Relaxed structures: WRuO4

The amount of N in strained WRuO4 was varied, by putting it in place of one O atom (next to 2 Ru and 1 W) in cells of 24, 12 and 6 atoms. In each cell the atoms and the lattice normal to the strained plane relaxed.

N substituting for O (next to 2 Ru and 1 W) in WRuO4 (Cmmm), under -2% of biaxial strain in the (010) plane ({110} on the underlying tetragonal axes), 6.25% N, relaxed in PBE (VASP):
{"group": "Imm2", "cell": {"a": 6.961, "b": 11.095, "c": 6.681}, "sites": [["N", "2b", 0, 0.5, 0.7914], ["O", "2a", 0, 0, 0.2138], ["O", "2a", 0, 0, 0.7864], ["O", "2b", 0, 0.5, 0.2134], ["O", "4d", 0, 0.2471, 0.2176], ["O", "4d", 0, 0.2499, 0.7848], ["O", "8e", 0.2073, 0.1243, 0.5021], ["O", "8e", 0.2105, 0.3747, 0.5001], ["Ru", "4d", 0, 0.1263, 0.9995], ["Ru", "4d", 0, 0.3797, 0.9925], ["W", "2a", 0, 0, 0.5012], ["W", "2b", 0, 0.5, 0.501], ["W", "4d", 0, 0.2526, 0.4977]]}

N substituting for O (next to 2 Ru and 1 W) in WRuO4 (Cmmm), under -2% of biaxial strain in the (010) plane ({110} on the underlying tetragonal axes), 12.5% N, relaxed in PBE (VASP):
12
Lattice="-5.5475 0 0 -2.7737 3.3405 3.4807 -2.7737 3.3405 -3.4807" pbc="T T T"
O -5.534 3.341 -1.453
O -2.787 3.341 -1.453
Ru -2.7 0.027 0
Ru -0.074 0.027 0
O -4.161 1.416 0
N -1.387 1.416 0
W -6.934 3.298 0
W -4.161 3.355 0
O -6.934 5.247 0
O -9.708 5.256 0
O -5.534 3.341 1.453
O -2.787 3.341 1.453

N substituting for O (next to 2 Ru and 1 W) in WRuO4 (Cmmm), under -2% of biaxial strain in the (010) plane ({110} on the underlying tetragonal axes), 25% N, relaxed in PBE (VASP):
6
Lattice="-2.7737 0 0 0 3.3405 3.4869 0 3.3405 -3.4869" pbc="T T T"
O 0 3.319 -1.454
Ru 0 0.087 0
N -1.387 1.386 0
W -1.387 3.354 0
O -1.387 5.239 0
O 0 3.319 1.454
